Computed properties of LiCuCl3 (Cmc21)

LiCuCl3 was derived from LiZnCl3 (Cmc21) by replacing Zn by Cu.

The geometry is from r2SCAN+D3(BJ) (VASP, 520 eV cutoff) under symmetry constraints. Single-point runs followed with the hybrid HSE06+D3(BJ) (VASP). Values from rev-vdW-DF2 (VASP) follow a separate relaxation.

Computing times, on virtual CPUs of a shared Intel Xeon server
Method | k-points | One run
r2SCAN+D3(BJ) (VASP) | 9×6×9 | not given
r2SCAN+D3(BJ) (GPAW) | 9×6×9 | 16 min on 8 CPUs
rev-vdW-DF2 (VASP) | 9×6×9 | not given
HSE06+D3(BJ) (VASP) | 4×3×4 | not given
One run is the wall time to compute the 10-atom cell from scratch, at fixed geometry with those k-points, plus any analysis of its bands, orbitals and charges, which differs between methods. Semilocal runs correct the energies, forces and stresses of HSE06+D3(BJ) (VASP) for a coarse k-mesh, and a single run's time leaves them out.

The HSE06+D3(BJ) k-mesh is coarse, which can put its gap about 0.05 eV off. The spins were started parallel, and another order may lie lower.

Property | Method and value
Band gap (eV) | r2SCAN+D3(BJ) gives 0.43, HSE06+D3(BJ) gives 2.33, rev-vdW-DF2 gives 0.03
Formation energy (eV/atom) | r2SCAN+D3(BJ) gives −1.248, rev-vdW-DF2 gives −1.133
Spin moment per atom (μB) | r2SCAN+D3(BJ) gives 0.20, HSE06+D3(BJ) gives 0.20, rev-vdW-DF2 gives 0.20
Volume per atom (Å³) | r2SCAN+D3(BJ) gives 19.69, rev-vdW-DF2 gives 20.02

In r2SCAN+D3(BJ) the valence edge is mainly Cu d and Cl p; the conduction edge is mainly Cu d and Cl p.

The crystal is orthorhombic (Cmc21). Its primitive cell in JSON:
{"lattice_angstrom": [[3.9216, 0.0, 0.0], [0.0, 0.0, 5.8832], [1.9608, -8.5325, 0.0]], "species": ["Li", "Li", "Cl", "Cl", "Cl", "Cl", "Cl", "Cl", "Cu", "Cu"], "fractional": [[0.1523, 0.4997, 0.6954], [0.8477, 0.9997, 0.3046], [0.086, 0.1314, 0.8279], [0.914, 0.6314, 0.1721], [0.2626, 0.7692, 0.4748], [0.7374, 0.2692, 0.5252], [0.4118, 0.1662, 0.1763], [0.5881, 0.6662, 0.8237], [0.3579, 0.5068, 0.2841], [0.6421, 0.0068, 0.7159]]}